Cubic NpGa2 from first principles

NpGa2 was derived from NpAl2 (Fd-3m) by replacing Al by Ga.

We optimised the atoms and lattice with plane-wave PBEsol in VASP, keeping the symmetry. We then ran the hybrid HSE06 (our DFT code) on the result.

Computing times, on virtual CPUs of a shared AMD EPYC server
Method | k-points | One run
PBEsol (VASP) | 8×8×8 | not given
r2SCAN (our DFT code) | 8×8×8 | 66 s on 1 CPU
HSE06 (our DFT code) | 7×7×7 | 86 s on 16 CPUs
HSEsol (our DFT code) | 7×7×7 | 87 s on 16 CPUs
One run is the wall time to compute the 6-atom cell from scratch, at fixed geometry with those k-points, plus any analysis of its bands, orbitals and charges, which differs between methods.

In compounds of U, Np and Pu the orbital moment opposes the spin and is usually the larger, so a spin moment doesn't compare with a measured moment. Several 5f metals to which DFT gives moments, such as δ-Pu and UAl2, really have no magnetic order. Spin-orbit coupling is strong in a 5f shell, and a method leaves it out unless its name or settings say otherwise. Spin-orbit coupling splits 5f bands by about 1 eV, so the gaps, masses and densities of states of a method without it are rough. PBEsol: Without a Hubbard U, the 5f levels lie too near the Fermi level, and PBEsol's volumes for magnetic 5f compounds are typically 4 to 5% below the measured ones. HSE06: A partly filled 5f shell can settle in one of several states, which need not be the lowest, nor the same in every cell. HSE06 tends to make a metal's bands too wide and its moments too large, so a GGA is often nearer to measurement. The density of states is a broadened average over interpolated bands, and can be 20% or more from the value at the Fermi level itself. Bulk NpGa2 was computed with parallel spins. At its relaxed geometry under PBEsol, one antiparallel start ends about 235 meV per magnetic atom higher, and no other order was tried.

Cubic, Fd-3m (No. 227, origin choice 1), with a = 7.582 Å
Ga 16d (0.125, 0.125, 0.625)
Np 8a (0, 0, 0)

At 0 K, PBEsol in our DFT code finds no imaginary vibration at the zone centre, though LDA in our DFT code finds it unstable against strain.

Property | Method and value
Formation energy (eV/atom) | PBEsol gives −0.065
Spin moment per atom (μB) | PBEsol gives 1.39, HSE06 gives 1.40
Volume per atom (Å³) | PBEsol gives 18.16
Density of states at E_F (states/eV per atom) | PBEsol gives 1.82, HSE06 gives 0.38

It has no band gap in PBEsol, and the states at the Fermi level are mainly Np f. It has none in HSE06 or HSEsol either. r2SCAN in our DFT code disagrees on the formation energy, giving −0.428 eV/atom. The machine-learned potential MACE-MPA-0 disagrees on the formation energy, giving −0.200 eV/atom. r2SCAN-L in the program VASP has no result, as it failed a test of convergence.